Crystal record: GeSb4Se7 (P-3m1)

This crystal was derived from SiSb4Te7 (P-3m1) by replacing Te by Se, then replacing Si by Ge.

How was it computed?
VASP relaxed the cell in r2SCAN+rVV10, with PBE PAW potentials (Ge_d, Se, Sb), a 500 eV cutoff, Gaussian smearing of 0.02 eV. That geometry also served for the hybrid HSE06 (VASP). A copy was also relaxed with rev-vdW-DF2 (VASP).

Computing times, on virtual CPUs of a shared AMD EPYC server
Method | k-points | One run
r2SCAN+rVV10 (VASP) | 7×7×1 | not given
rev-vdW-DF2 (VASP) | 7×7×1 | not given
r2SCAN (GPAW) | 7×7×1 | 3.1 min on 4 CPUs
r2SCANh (VASP) | 4×4×1 | not given
HSE06 (VASP) | 4×4×1 | not given
One run is the wall time to compute the 12-atom cell from scratch, at fixed geometry with those k-points, plus any analysis of its bands, orbitals and charges, which differs between methods.

Spin-orbit coupling is left out of the properties listed below, though the crystal holds Sb.

Where are the atoms?
The crystal is trigonal (P-3m1). Its primitive cell in fractional coordinates:
a, b, c = 4.019, 4.019, 22.537 Å; α, β, γ = 90°, 90°, 120°
Ge 0 0 0
Sb 0.3333 0.6667 0.1545
Sb 0.6667 0.3333 0.8455
Sb 0.3333 0.6667 0.4166
Sb 0.6667 0.3333 0.5834
Se 0 0 0.5
Se 0 0 0.2231
Se 0 0 0.7769
Se 0.3333 0.6667 0.6524
Se 0.6667 0.3333 0.3476
Se 0.3333 0.6667 0.9297
Se 0.6667 0.3333 0.0703

What does the calculation predict?
Method | Band gap (eV) | Formation energy (eV/atom) | Volume per atom (Å³) | Bulk modulus (GPa)
r2SCAN+rVV10 | 0.21 | −0.261 | 26.27 | 38
HSE06 | 0.37 | n/a | n/a | n/a
rev-vdW-DF2 | 0.00 | −0.273 | 26.26 | 41

The r2SCAN+rVV10 gap is so narrow that the bands may be crossed or inverted. Local-orbital vdW-DF2 in the program SIESTA disagrees on the volume per atom, giving 30.83 Å³. BEEF-vdW in the program VASP disagrees on the volume per atom, giving 28.79 Å³.

What is known of its stability?
At 0 K, rev-vdW-DF2 finds no imaginary vibration at the zone centre.